Relaxed structures: V2Ru

Films of V2Ru were cut with (001) or (010) faces. Each has the bulk's composition, and bare surfaces. Indices refer to the conventional cell of the ordered crystal (Cmcm). On the cubic axes of the simpler crystal in which V and Ru aren't told apart, (001) is of the type {110} and (010) is of the type {110}. The in-plane lattice was held at the bulk's, and all atoms relaxed.

The (010) surface of V2Ru (Cmcm), 12.6 Å film, relaxed in r2SCAN (VASP):
12
Lattice="4.2319 0 0 0 2.9651 0 0 0 23.4964" pbc="T T F"
V 1.058 0 6.461
Ru 3.174 1.483 6.578
V 3.174 0 8.553
V 1.058 1.483 8.568
Ru 1.058 0 10.701
V 3.174 1.483 10.654
Ru 3.174 0 12.795
V 1.058 1.483 12.842
V 1.058 0 14.943
V 3.174 1.483 14.928
Ru 1.058 1.483 16.918
V 3.174 0 17.035

The (010) surface of V2Ru (Cmcm), 12.6 Å film, relaxed in PBEsol (GPAW):
12
Lattice="4.2149 0 0 0 2.9485 0 0 0 23.4964" pbc="T T F"
V 1.054 0 6.507
Ru 3.161 1.474 6.615
V 3.161 0 8.582
V 1.054 1.474 8.586
Ru 1.054 0 10.711
V 3.161 1.474 10.659
Ru 3.161 0 12.786
V 1.054 1.474 12.837
V 1.054 0 14.914
V 3.161 1.474 14.911
Ru 1.054 1.474 16.882
V 3.161 0 16.989
